Relaxed structures: EuRh2As2

Films of EuRh2As2 with (100) faces were cut to different thicknesses. Each has the bulk's composition, and bare surfaces. Indices refer to the conventional cell of the ordered crystal (I4/mmm). The in-plane lattice was held at the bulk's, and all atoms relaxed.

EuRh2As2 (I4/mmm), spin-polarized, relaxed in PBEsol (VASP):
{"group": "I4/mmm", "cell": {"a": 4.019, "c": 11.111}, "sites": [["As", "4e", 0, 0, 0.376], ["Eu", "2a", 0, 0, 0], ["Rh", "4d", 0, 0.5, 0.25]]}

The (100) surface of EuRh2As2 (I4/mmm), 4.0 Å film, spin-polarized, relaxed in PBEsol (VASP):
10
Lattice="11.1105 0 0 0 4.0187 0 0 0 15.0093" pbc="T T F"
As 2.932 2.009 5.812
As 8.178 2.009 5.812
Rh 3.465 0 6.916
Rh 7.646 0 6.916
Eu 0 0 7.392
Eu 5.555 2.009 7.617
Rh 2.091 2.009 8.093
Rh 9.02 2.009 8.093
As 2.623 0 9.198
As 8.488 0 9.198
